Relaxed structures: SnSi8C

In SnSi8C, one Si atom in 32 (site 1 of 8) was replaced by P or As. All runs used one cell of 40 atoms, in which the atoms and the lattice relaxed.

P substituting for Si (site 1 of 8) in SnSi8C (P1), 1 in 32, relaxed in r2SCAN (our DFT code):
40
Lattice="1.4334 7.5299 -5.1136 -1.4323 7.5301 5.1139 9.8633 -1.8819 0.054" pbc="T T T"
Si 9.227 5.653 -4.335
Si 6.981 5.651 -3.613
C 2.731 7.498 -3.413
Si 0.98 7.515 -2.626
Si 6.622 3.755 -2.323
Si 6.615 7.541 -2.319
Sn 4.127 3.761 -1.66
Sn 4.117 7.534 -1.659
Sn 4.141 11.274 -1.665
Si 0.541 1.892 -1.286
Si 0.525 5.645 -1.28
Si 0.538 9.406 -1.291
Si 8.144 3.772 -0.555
Si 8.152 7.518 -0.563
Si 8.157 0.007 -0.541
Si 8.144 11.29 -0.524
Si 3.795 1.878 -0.005
Si 3.805 5.647 -0.014
Si 3.795 9.42 -0.007
P 3.796 13.178 -0.012
Si 1.619 1.868 0.828
Si 7.813 1.891 0.783
Si 1.625 5.646 0.826
Si 7.824 5.649 0.78
Si 1.62 9.429 0.826
Si 7.815 9.394 0.784
Si 1.615 13.176 0.812
Si 5.58 1.891 1.502
Si 5.595 5.65 1.487
Si 5.58 9.4 1.501
C 1.295 3.813 1.737
C 1.295 7.487 1.737
C 1.31 11.327 1.704
Si -0.455 3.773 2.497
Si -0.454 7.528 2.499
Si -0.441 11.307 2.484
Si 5.223 3.785 2.804
Si 5.216 7.511 2.807
Sn 2.704 7.554 3.451
Si -0.913 5.649 3.828

P substituting for Si (site 1 of 8) in SnSi8C (P1), 1 in 32, relaxed in PBEsol (our DFT code):
40
Lattice="1.429 7.4924 -5.1 -1.4289 7.4928 5.1004 9.8399 -1.8732 0.0549" pbc="T T T"
Si 9.208 5.625 -4.32
Si 6.964 5.622 -3.61
C 2.725 7.462 -3.413
Si 0.982 7.476 -2.621
Si 6.6 3.733 -2.318
Si 6.59 7.505 -2.314
Sn 4.109 3.742 -1.663
Sn 4.097 7.5 -1.663
Sn 4.123 11.216 -1.662
Si 0.553 1.885 -1.277
Si 0.535 5.616 -1.273
Si 0.55 9.356 -1.283
Si 8.13 3.752 -0.56
Si 8.139 7.478 -0.572
Si 8.145 0.007 -0.545
Si 8.13 11.233 -0.525
Si 3.77 1.873 0.004
Si 3.786 5.62 -0.008
Si 3.771 9.372 0.002
P 3.778 13.113 -0.008
Si 1.602 1.865 0.849
Si 7.803 1.881 0.785
Si 1.611 5.618 0.84
Si 7.813 5.621 0.781
Si 7.805 9.342 0.784
Si 1.602 9.374 0.846
Si 1.604 13.11 0.823
Si 5.57 1.883 1.488
Si 5.585 5.622 1.474
Si 5.57 9.349 1.486
C 1.294 3.785 1.725
C 1.295 7.457 1.724
C 1.309 11.269 1.691
Si -0.448 3.752 2.492
Si -0.447 7.494 2.492
Si -0.433 11.251 2.477
Si 5.205 3.766 2.798
Si 5.198 7.473 2.801
Sn 2.69 7.521 3.44
Si -0.9 5.622 3.82

P substituting for Si (site 1 of 8) in SnSi8C (P1), 1 in 32, relaxed in mBEEF (VASP):
40
Lattice="1.4289 7.4983 -5.103 -1.4263 7.4965 5.1009 9.8208 -1.8727 0.0526" pbc="T T T"
Si 9.185 5.631 -4.327
Si 6.949 5.63 -3.605
C 2.718 7.47 -3.41
Si 0.973 7.485 -2.621
Si 6.6 3.743 -2.317
Si 6.595 7.51 -2.313
Sn 4.113 3.732 -1.651
Sn 4.105 7.492 -1.652
Sn 4.122 11.218 -1.653
Si 0.535 1.886 -1.283
Si 0.521 5.621 -1.281
Si 0.532 9.368 -1.291
Si 8.109 3.758 -0.553
Si 8.117 7.488 -0.559
Si 8.12 0.009 -0.536
Si 8.112 11.245 -0.525
Si 3.782 1.861 0.001
Si 3.792 5.614 -0.013
Si 3.784 9.37 -0.002
P 3.786 13.126 -0.015
Si 1.614 1.861 0.821
Si 7.774 1.887 0.779
Si 1.618 5.62 0.815
Si 7.786 5.626 0.777
Si 1.615 9.388 0.815
Si 7.781 9.358 0.778
Si 1.615 13.121 0.801
Si 5.554 1.885 1.505
Si 5.568 5.626 1.487
Si 5.559 9.364 1.5
C 1.286 3.787 1.725
C 1.285 7.463 1.719
C 1.305 11.275 1.693
Si -0.458 3.756 2.488
Si -0.456 7.498 2.49
Si -0.441 11.258 2.475
Si 5.201 3.771 2.8
Si 5.205 7.482 2.796
Sn 2.7 7.526 3.43
Si -0.909 5.626 3.816

P substituting for Si (site 1 of 8) in SnSi8C (P1), 1 in 32, relaxed in HSE06 (our DFT code):
40
Lattice="1.4276 7.5211 -5.1089 -1.4348 7.5188 5.1032 9.8353 -1.8848 0.0498" pbc="T T T"
Si 9.203 5.644 -4.335
Si 6.956 5.639 -3.616
C 2.725 7.488 -3.411
Si 0.979 7.505 -2.625
Si 6.595 3.746 -2.326
Si 6.585 7.527 -2.325
Sn 4.105 3.752 -1.663
Sn 4.092 7.522 -1.665
Sn 4.117 11.255 -1.668
Si 0.548 1.892 -1.284
Si 0.528 5.638 -1.282
Si 0.54 9.394 -1.293
Si 8.121 3.765 -0.563
Si 8.127 7.504 -0.573
Si 8.137 0.004 -0.547
Si 8.116 11.272 -0.533
Si 3.778 1.873 -0.006
Si 3.786 5.637 -0.022
Si 3.774 9.404 -0.012
P 3.775 13.158 -0.025
Si 1.607 1.87 0.839
Si 7.794 1.887 0.776
Si 1.61 5.638 0.83
Si 7.803 5.639 0.774
Si 1.603 9.412 0.833
Si 7.791 9.377 0.774
Si 1.597 13.158 0.813
Si 5.563 1.883 1.495
Si 5.574 5.637 1.477
Si 5.559 9.381 1.492
C 1.293 3.804 1.733
C 1.291 7.476 1.731
C 1.304 11.309 1.696
Si -0.452 3.766 2.491
Si -0.452 7.518 2.493
Si -0.441 11.291 2.474
Si 5.198 3.776 2.793
Si 5.19 7.495 2.795
Sn 2.684 7.541 3.44
Si -0.91 5.641 3.818

As substituting for Si (site 1 of 8) in SnSi8C (P1), 1 in 32, relaxed in r2SCAN (our DFT code):
40
Lattice="1.4368 7.5414 -5.1244 -1.4359 7.5415 5.1246 9.8846 -1.8848 0.0534" pbc="T T T"
Si 9.27 5.66 -4.344
Si 7.056 5.659 -3.563
C 2.73 7.509 -3.407
Si 0.982 7.53 -2.622
Si 6.64 3.753 -2.311
Si 6.637 7.56 -2.307
Sn 4.132 3.775 -1.662
Sn 4.128 7.538 -1.66
Sn 4.159 11.244 -1.71
Si 0.535 1.888 -1.29
Si 0.521 5.655 -1.28
Si 0.534 9.426 -1.292
Si 8.17 7.539 -0.551
Si 8.171 0.005 -0.545
Si 8.161 3.77 -0.544
Si 8.158 11.307 -0.534
Si 3.803 1.886 -0.01
Si 3.811 5.656 -0.012
Si 3.803 9.429 -0.011
As 3.817 13.198 -0.019
Si 1.621 1.867 0.822
Si 7.833 1.886 0.789
Si 1.624 5.655 0.822
Si 7.838 5.657 0.782
Si 1.621 9.445 0.821
Si 7.834 9.418 0.79
Si 1.561 13.196 0.833
Si 5.596 1.885 1.497
Si 5.605 5.659 1.488
Si 5.596 9.423 1.496
C 1.291 3.804 1.725
C 1.291 7.513 1.725
C 1.297 11.345 1.718
Si -0.454 3.775 2.502
Si -0.455 7.54 2.5
Si -0.452 11.323 2.501
Si 5.237 3.782 2.796
Si 5.235 7.531 2.8
Sn 2.721 7.612 3.416
Si -0.922 5.658 3.831

As substituting for Si (site 1 of 8) in SnSi8C (P1), 1 in 32, relaxed in PBEsol (our DFT code):
40
Lattice="1.434 7.4865 -5.1168 -1.4315 7.4873 5.1183 9.8622 -1.8701 0.0539" pbc="T T T"
Si 9.255 5.618 -4.333
Si 7.045 5.619 -3.563
C 2.725 7.462 -3.409
Si 0.985 7.477 -2.622
Si 6.62 3.722 -2.305
Si 6.616 7.512 -2.301
Sn 4.116 3.746 -1.674
Sn 4.112 7.487 -1.67
Sn 4.146 11.154 -1.718
Si 0.546 1.875 -1.282
Si 0.534 5.615 -1.272
Si 0.545 9.356 -1.283
Si 8.16 0.005 -0.551
Si 8.151 3.742 -0.551
Si 8.159 7.483 -0.559
Si 8.15 11.225 -0.539
Si 3.776 1.877 0.006
Si 3.793 5.614 -0.002
Si 3.777 9.358 0.005
As 3.805 13.102 -0.012
Si 1.598 1.86 0.845
Si 7.828 1.872 0.793
Si 1.61 5.615 0.84
Si 7.827 5.616 0.785
Si 7.829 9.348 0.794
Si 1.599 9.37 0.844
Si 1.549 13.101 0.849
Si 5.59 1.875 1.479
Si 5.596 5.62 1.477
Si 5.591 9.355 1.479
C 1.288 3.767 1.715
C 1.29 7.467 1.715
C 1.295 11.256 1.709
Si -0.447 3.746 2.501
Si -0.448 7.489 2.495
Si -0.444 11.241 2.5
Si 5.223 3.754 2.794
Si 5.22 7.481 2.8
Sn 2.71 7.566 3.403
Si -0.905 5.619 3.831

As substituting for Si (site 1 of 8) in SnSi8C (P1), 1 in 32, relaxed in mBEEF (VASP):
40
Lattice="1.4325 7.5112 -5.114 -1.429 7.5081 5.1102 9.8431 -1.8751 0.0531" pbc="T T T"
Si 9.231 5.643 -4.336
Si 7.028 5.641 -3.556
C 2.719 7.486 -3.406
Si 0.977 7.504 -2.62
Si 6.62 3.745 -2.306
Si 6.619 7.533 -2.304
Sn 4.12 3.742 -1.655
Sn 4.118 7.494 -1.654
Sn 4.143 11.178 -1.707
Si 0.529 1.885 -1.288
Si 0.518 5.636 -1.283
Si 0.53 9.39 -1.291
Si 8.135 0.011 -0.541
Si 8.129 3.761 -0.542
Si 8.137 7.512 -0.548
Si 8.128 11.266 -0.534
Si 3.792 1.868 -0.003
Si 3.799 5.621 -0.012
Si 3.794 9.376 -0.006
As 3.806 13.129 -0.021
Si 1.617 1.865 0.813
Si 7.797 1.885 0.784
Si 1.619 5.633 0.809
Si 7.801 5.639 0.778
Si 1.619 9.404 0.811
Si 7.8 9.385 0.783
Si 1.559 13.142 0.822
Si 5.573 1.883 1.5
Si 5.579 5.64 1.489
Si 5.574 9.389 1.498
C 1.281 3.78 1.711
C 1.282 7.488 1.711
C 1.292 11.292 1.706
Si -0.457 3.761 2.492
Si -0.457 7.512 2.49
Si -0.452 11.277 2.489
Si 5.22 3.771 2.792
Si 5.218 7.505 2.794
Sn 2.709 7.563 3.412
Si -0.917 5.637 3.818

As substituting for Si (site 1 of 8) in SnSi8C (P1), 1 in 32, relaxed in HSE06 (our DFT code):
40
Lattice="1.431 7.5318 -5.1201 -1.4383 7.5294 5.1144 9.8579 -1.8875 0.0497" pbc="T T T"
Si 9.247 5.65 -4.343
Si 7.032 5.646 -3.567
C 2.724 7.502 -3.405
Si 0.981 7.521 -2.621
Si 6.613 3.744 -2.314
Si 6.609 7.545 -2.313
Sn 4.111 3.766 -1.666
Sn 4.105 7.525 -1.666
Sn 4.136 11.224 -1.714
Si 0.541 1.887 -1.288
Si 0.523 5.647 -1.283
Si 0.535 9.414 -1.293
Si 8.139 3.764 -0.551
Si 8.146 7.524 -0.559
Si 8.152 0.003 -0.549
Si 8.131 11.288 -0.543
Si 3.789 1.882 -0.011
Si 3.792 5.645 -0.02
Si 3.784 9.411 -0.016
As 3.795 13.176 -0.03
Si 1.61 1.869 0.832
Si 7.816 1.881 0.782
Si 1.608 5.646 0.825
Si 7.817 5.646 0.776
Si 1.606 9.429 0.828
Si 7.811 9.401 0.781
Si 1.542 13.177 0.834
Si 5.581 1.878 1.491
Si 5.584 5.645 1.479
Si 5.575 9.404 1.489
C 1.289 3.794 1.722
C 1.287 7.501 1.72
C 1.291 11.322 1.711
Si -0.452 3.768 2.496
Si -0.454 7.528 2.494
Si -0.453 11.305 2.491
Si 5.215 3.772 2.785
Si 5.21 7.515 2.788
Sn 2.701 7.598 3.405
Si -0.919 5.648 3.822
